Computed properties of LiCa2AsO (P4/mmm)

LiCa2AsO was modelled from LiCa2PO (P4/mmm) by replacing P by As.

VASP relaxed the cell in r2SCAN, with PBE PAW potentials (Li_sv, O, Ca_sv, As), a 520 eV cutoff, Gaussian smearing of 0.02 eV. That geometry also served for the hybrid HSE06 (VASP).

Computing times, on virtual CPUs of a shared Intel Xeon server
Method | k-points | One run
r2SCAN (VASP) | 5×5×6 | not given
r2SCAN+D3(BJ) (GPAW) | 5×5×6 | 82 s on 2 CPUs
TASK (VASP) | 5×5×6 | not given
HSE06 (VASP) | 3×3×4 | not given
CAM-B3LYP (VASP) | 3×3×4 | not given
One run is the wall time to compute the 5-atom cell from scratch, at fixed geometry with those k-points, plus any analysis of its bands, orbitals and charges, which differs between methods.

A mobility here is the drift mobility that phonons alone allow, with no impurities, defects or alloy disorder; a Hall mobility can be 0.6 to 2 times that. It is from the Boltzmann equation at the r2SCAN geometry, with bands fitted to a separate HSE06 run and spin–orbit coupling added. The phonons and couplings are PBEsol's, as the program for them takes no meta-GGA. The phonons are adjusted to match the speeds of sound and zone-centre vibrations of r2SCAN (VASP), and PBEsol's permittivity is lowered by a rule tuned to measured ones. In tests with r2SCAN the mobility was 0.7 to 1.2 times the highest measured one for the purest crystals (Si, Ge, GaAs and InP). Across 33 crystals this ratio was typically 1.3, as it was with PBEsol, and between 0.8 and 5 in four cases out of five. A change of under about 10% can be numerical.

Property | r2SCAN | HSE06
Band gap (eV) | 0.78 | 1.14
Formation energy (eV/atom) | −1.999 | n/a
Volume per atom (Å³) | 17.92 | n/a
Electron mobility at 300 K (mean over directions), in cm²/(V s) | 146 | n/a

In r2SCAN the gap is direct; the valence edge is mainly As p; the conduction edge is mainly Ca d. CAM-B3LYP typically makes a semiconductor's gap 2.5 eV too wide. The hybrid CAM-B3LYP in the program VASP disagrees on the band gap, giving 3.83 eV. All-electron LDA in the program FLEUR disagrees on the band gap, giving 0.31 eV.

At 0 K, r2SCAN finds no imaginary vibration at the zone centre, though the machine-learned potential MACE-MPA-0 finds it unstable, with imaginary vibration in a supercell of 80 atoms (down to 73i cm⁻¹).

The crystal is tetragonal (P4/mmm). Its primitive cell in POSCAR format:
LiCa2AsO
1.0
4.6833 0 0
0 4.6833 0
0 0 4.0851
Li O As Ca
1 1 1 2
Direct
0 0 0
0 0 0.5
0.5 0.5 0
0 0.5 0.5
0.5 0 0.5